Relaxed structures: Sc3Mn2PdGe3

One point defect at a time was put into Sc3Mn2PdGe3: Sc vacancy (site 1 of 2); Ge-on-Pd antisite. The perfect cell has 36 atoms. Its lattice was held, and the atoms relaxed.

Sc3Mn2PdGe3 (Amm2), spin-polarized, not the ground state, relaxed in r2SCAN (doubtful):
{"group": "Amm2", "cell": {"a": 3.962, "b": 11.777, "c": 6.697}, "sites": [["Ge", "2a", 0, 0, 0.4154], ["Ge", "4e", 0.5, 0.1685, 0.9245], ["Mn", "4e", 0.5, 0.1213, 0.3007], ["Pd", "2b", 0.5, 0, 0.6698], ["Sc", "2a", 0, 0, 0.9973], ["Sc", "4d", 0, 0.2065, 0.6321]]}

A neutral Sc vacancy (site 1 of 2) in Sc3Mn2PdGe3 (Amm2), 36-atom cell, spin-polarized, not the ground state, relaxed in PBEsol:
{"group": "Amm2", "cell": {"a": 11.251, "b": 7.7, "c": 13.304}, "sites": [["Ge", "2a", 0, 0, 0.292], ["Ge", "2a", 0, 0, 0.8311], ["Ge", "2b", 0.5, 0, 0.0404], ["Ge", "2b", 0.5, 0, 0.5457], ["Ge", "8f", 0.1648, 0.247, 0.0351], ["Ge", "8f", 0.3286, 0.2496, 0.2843], ["Mn", "8f", 0.1189, 0.2404, 0.3508], ["Mn", "8f", 0.3809, 0.2486, 0.0992], ["Pd", "4d", 0, 0.2363, 0.6715], ["Pd", "4e", 0.5, 0.2482, 0.4153], ["Sc", "2a", 0, 0, 0.4976], ["Sc", "2b", 0.5, 0, 0.2452], ["Sc", "2b", 0.5, 0, 0.7485], ["Sc", "4c", 0.1997, 0, 0.6845], ["Sc", "4c", 0.2047, 0, 0.1799], ["Sc", "4c", 0.2841, 0, 0.9301], ["Sc", "4c", 0.2917, 0, 0.4332]]}

A neutral Sc vacancy (site 1 of 2) in Sc3Mn2PdGe3 (Amm2), 36-atom cell, spin-polarized, not the ground state, relaxed in r2SCAN (doubtful):
{"group": "Amm2", "cell": {"a": 11.777, "b": 7.923, "c": 13.394}, "sites": [["Ge", "2a", 0, 0, 0.296], ["Ge", "2a", 0, 0, 0.8057], ["Ge", "2b", 0.5, 0, 0.0401], ["Ge", "2b", 0.5, 0, 0.542], ["Ge", "8f", 0.1661, 0.249, 0.0375], ["Ge", "8f", 0.3306, 0.2491, 0.2868], ["Mn", "8f", 0.1207, 0.25, 0.3496], ["Mn", "8f", 0.378, 0.2497, 0.0987], ["Pd", "4d", 0, 0.2436, 0.6683], ["Pd", "4e", 0.5, 0.2492, 0.4141], ["Sc", "2a", 0, 0, 0.5051], ["Sc", "2b", 0.5, 0, 0.2498], ["Sc", "2b", 0.5, 0, 0.7511], ["Sc", "4c", 0.2002, 0, 0.1809], ["Sc", "4c", 0.2046, 0, 0.6834], ["Sc", "4c", 0.2898, 0, 0.933], ["Sc", "4c", 0.292, 0, 0.4341]]}

A neutral Ge-on-Pd antisite in Sc3Mn2PdGe3 (Amm2), 36-atom cell, spin-polarized, not the ground state, relaxed in PBEsol:
{"group": "Amm2", "cell": {"a": 11.251, "b": 7.7, "c": 13.304}, "sites": [["Ge", "2a", 0, 0, 0.4236], ["Ge", "4c", 0.1725, 0, 0.7866], ["Ge", "4c", 0.178, 0, 0.2813], ["Ge", "4c", 0.3277, 0, 0.0348], ["Ge", "4c", 0.328, 0, 0.5345], ["Ge", "4d", 0, 0.243, 0.0511], ["Ge", "4e", 0.5, 0.2494, 0.2944], ["Mn", "4c", 0.1152, 0, 0.5994], ["Mn", "4c", 0.1186, 0, 0.1042], ["Mn", "4c", 0.3846, 0, 0.3512], ["Mn", "4c", 0.3851, 0, 0.8515], ["Pd", "2a", 0, 0, 0.9188], ["Pd", "2b", 0.5, 0, 0.1662], ["Pd", "2b", 0.5, 0, 0.6662], ["Sc", "4d", 0, 0.2458, 0.7507], ["Sc", "4e", 0.5, 0.2499, 0.9977], ["Sc", "8f", 0.2058, 0.2476, 0.4328], ["Sc", "8f", 0.2917, 0.247, 0.6812]]}

A neutral Ge-on-Pd antisite in Sc3Mn2PdGe3 (Amm2), 36-atom cell, spin-polarized, not the ground state, relaxed in r2SCAN (doubtful):
{"group": "Amm2", "cell": {"a": 11.777, "b": 7.923, "c": 13.394}, "sites": [["Ge", "2a", 0, 0, 0.4229], ["Ge", "4c", 0.1683, 0, 0.7884], ["Ge", "4c", 0.1721, 0, 0.2823], ["Ge", "4c", 0.331, 0, 0.5366], ["Ge", "4c", 0.3311, 0, 0.0362], ["Ge", "4d", 0, 0.2453, 0.0475], ["Ge", "4e", 0.5, 0.2489, 0.2918], ["Mn", "4c", 0.1226, 0, 0.1008], ["Mn", "4c", 0.1231, 0, 0.6014], ["Mn", "4c", 0.3771, 0, 0.3484], ["Mn", "4c", 0.378, 0, 0.8488], ["Pd", "2a", 0, 0, 0.917], ["Pd", "2b", 0.5, 0, 0.1638], ["Pd", "2b", 0.5, 0, 0.6645], ["Sc", "4d", 0, 0.2461, 0.7511], ["Sc", "4e", 0.5, 0.2497, 0.0005], ["Sc", "8f", 0.2046, 0.2472, 0.4346], ["Sc", "8f", 0.2941, 0.2491, 0.6829]]}
